Relaxed structures: BiSb3Se4Te2

In a sheet of BiSb3Se4Te2, every Bi atom was replaced by Sc or In. Each began in the structure of BiSb3Se4Te2, and the atoms and the in-plane lattice relaxed within its symmetry.

A sheet of ScSb3Se4Te2, relaxed in PBEsol (VASP):
10
Lattice="0 -7.0675 0 4.0346 0 0 0 0 19.9811" pbc="T T F"
Se 2.017 -6.019 6.558
Se 0 -2.284 6.681
Sb 0 -4.72 7.909
Sc 2.017 -1.206 8.022
Te 0 -0.055 9.921
Te 2.017 -3.477 9.956
Sb 2.017 -5.876 12.026
Sb 0 -2.328 11.986
Se 0 -4.693 13.496
Se 2.017 -1.145 13.513

A sheet of InSb3Se4Te2, relaxed in PBEsol (VASP):
10
Lattice="0 -7.0289 0 4.0781 0 0 0 0 20.0193" pbc="T T F"
Se 2.039 -5.854 6.512
Se 0 -2.28 6.6
Sb 0 -4.665 7.986
In 2.039 -1.132 7.962
Te 2.039 -3.496 10.022
Te 0 -0.046 9.975
Sb 2.039 -5.881 12.041
Sb 0 -2.358 12.057
Se 0 -4.742 13.535
Se 2.039 -1.174 13.57

A sheet of InSb3Se4Te2, held on the lattice of BiSb3Se4Te2, relaxed in PBEsol (VASP):
10
Lattice="0 -7.1309 0 4.1083 0 0 0 0 20.2057" pbc="T T F"
Se 2.054 -5.953 6.639
Se 0 -2.323 6.729
Sb 0 -4.742 8.096
In 2.054 -1.152 8.059
Te 2.054 -3.547 10.113
Te 0 -0.053 10.063
Sb 2.054 -5.957 12.11
Sb 0 -2.383 12.126
Se 0 -4.8 13.579
Se 2.054 -1.18 13.615
